Computed properties of KNa2YBr6 (R3)

KNa2YBr6 was derived from KNa2YCl6 (R3) by replacing Cl by Br.

We optimised the atoms and lattice with plane-wave HSE06 in VASP, keeping the symmetry. We then ran SCAN (VASP) on the result. For comparison we relaxed it with r2SCAN (VASP) and the machine-learned potential PET-MAD-S 1.6.

Computing times, on virtual CPUs of a shared Intel Xeon server
Method | k-points | One run
HSE06 (VASP) | 2×2×2 | 7.4 min on 2 CPUs
r2SCAN (VASP) | 4×4×4 | 2.6 min on 2 CPUs
SCAN (VASP) | 4×4×4 | 12 min on 1 CPU
mTASK (VASP) | 4×4×4 | 26 min on 1 CPU
HSEsol (VASP) | 2×2×2 | 2.7 min on 4 CPUs
HSE06+BSE (VASP) | 4×4×4 | 23 min on 16 CPUs
PET-MAD-S 1.6 | n/a | under 1 s on 1 CPU
One run is the wall time to compute the 10-atom cell from scratch, at fixed geometry with those k-points, plus any analysis of its bands, orbitals and charges, which differs between methods. Semilocal runs correct the energies, forces and stresses of HSE06 (VASP) for a coarse k-mesh, and a single run's time leaves them out. The time of a method with +BSE in its name includes its semilocal bands and screening, but not the run whose gap it borrows.

The formation energy's elemental references include the Br2 molecule. The HSE06 k-mesh is coarse, which can put its gap about 0.05 eV off.

The crystal is trigonal (R3). Its primitive cell in fractional coordinates:
a, b, c = 8.146, 8.146, 8.146 Å; α, β, γ = 55.21°, 55.21°, 55.21°
Na 0.8014 0.8014 0.8014
Na 0.2893 0.2893 0.2893
Br 0.2314 0.5669 0.8635
Br 0.5669 0.8635 0.2314
Br 0.8635 0.2314 0.5669
Br 0.4338 0.0918 0.6631
Br 0.0918 0.6631 0.4338
Br 0.6631 0.4338 0.0918
K 0.9981 0.9981 0.9981
Y 0.4825 0.4825 0.4825

K has 6 Br at 3.21 to 3.40 Å; Na has 6 Br at 2.93 to 3.10 Å; Y has 6 Br at 2.81 Å.

Band gap (eV): HSE06 gives 5.79, r2SCAN gives 5.04, SCAN gives 5.06
Formation energy (eV/atom): HSE06 gives −1.967, r2SCAN gives −2.103, PET-MAD-S 1.6 gives −2.101
Volume per atom (Å³): HSE06 gives 33.97, r2SCAN gives 33.03, PET-MAD-S 1.6 gives 33.26
Bulk modulus (GPa): PET-MAD-S 1.6 gives 16
Harmonic-mean electron mass (m_e): HSE06 gives 0.378

In HSE06 the gap is nearly direct; the valence edge is mainly Br p. Excitons were added by the Bethe-Salpeter equation (HSE06+BSE, in VASP), on PBEsol bands moved rigidly to the gap of HSE06. In tests, such excitons' binding energies lay up to 35% above those of published calculations. The ions are held still. In a polar crystal their screening weakens the real binding, at times severalfold if it is well under 1 eV. The equation's k-mesh and limited bands can put its refractive index 5% off, or 10% near the absorption edge. HSE06's gap is often 1 to 3 eV too narrow in a wide-gap crystal, and about 1 eV in a thin film, which puts the excitons too low by as much, and an index up to 15% too high. In HSE06+BSE, the lowest direct exciton's binding energy is 1.74 eV, the lowest bright exciton's energy is 4.33 eV and the mean refractive index at 589 nm is 1.89. The binding energy counts from the smallest direct gap, and that exciton is dark or weak.

At 0 K, PET-MAD-S 1.6 finds no imaginary vibration in a supercell of 80 atoms.